Relaxed structures: Zr2CN

The amount of Hf in Zr2CN was varied, by putting it in place of one Zr atom (next to 6 C) in cells of 48, 24 and 12 atoms. In each cell the atoms and the lattice relaxed.

Hf substituting for Zr (next to 6 C) in Zr2CN (P4/mmm), 4.17% Hf, relaxed in PBE:
{"group": "I4/mmm", "cell": {"a": 6.574, "c": 27.958}, "sites": [["C", "4e", 0, 0, 0.0847], ["C", "4e", 0, 0, 0.4149], ["C", "8g", 0, 0.5, 0.0852], ["C", "8h", 0.2488, 0.2488, 0], ["Hf", "2a", 0, 0, 0], ["N", "4d", 0, 0.5, 0.25], ["N", "4e", 0, 0, 0.2499], ["N", "16m", 0.2499, 0.2499, 0.1679], ["Zr", "2b", 0, 0, 0.5], ["Zr", "4c", 0, 0.5, 0], ["Zr", "4e", 0, 0, 0.1662], ["Zr", "4e", 0, 0, 0.3336], ["Zr", "8f", 0.25, 0.25, 0.25], ["Zr", "8g", 0, 0.5, 0.1663], ["Zr", "16m", 0.2499, 0.2499, 0.0832]]}

Hf substituting for Zr (next to 6 C) in Zr2CN (P4/mmm), 8.33% Hf, relaxed in PBE:
{"group": "I4/mmm", "cell": {"a": 4.645, "c": 27.953}, "sites": [["C", "4c", 0, 0.5, 0], ["C", "4e", 0, 0, 0.0847], ["C", "4e", 0, 0, 0.4148], ["Hf", "2a", 0, 0, 0], ["N", "4e", 0, 0, 0.2499], ["N", "8g", 0, 0.5, 0.1678], ["Zr", "2b", 0, 0, 0.5], ["Zr", "4d", 0, 0.5, 0.25], ["Zr", "4e", 0, 0, 0.1664], ["Zr", "4e", 0, 0, 0.3335], ["Zr", "8g", 0, 0.5, 0.0833]]}

Hf substituting for Zr (next to 6 C) in Zr2CN (P4/mmm), 16.7% Hf, relaxed in PBE:
12
Lattice="3.2812 0 0 0 3.2812 0 0 0 13.961" pbc="T T T"
Zr 1.641 1.641 0.013
Hf 0 0 2.327
C 1.641 1.641 2.327
Zr 1.641 1.641 4.641
C 0 0 4.686
Zr 0 0 6.962
N 1.641 1.641 7.011
N 0 0 9.307
Zr 1.641 1.641 9.307
N 1.641 1.641 11.603
Zr 0 0 11.653
C 0 0 13.929
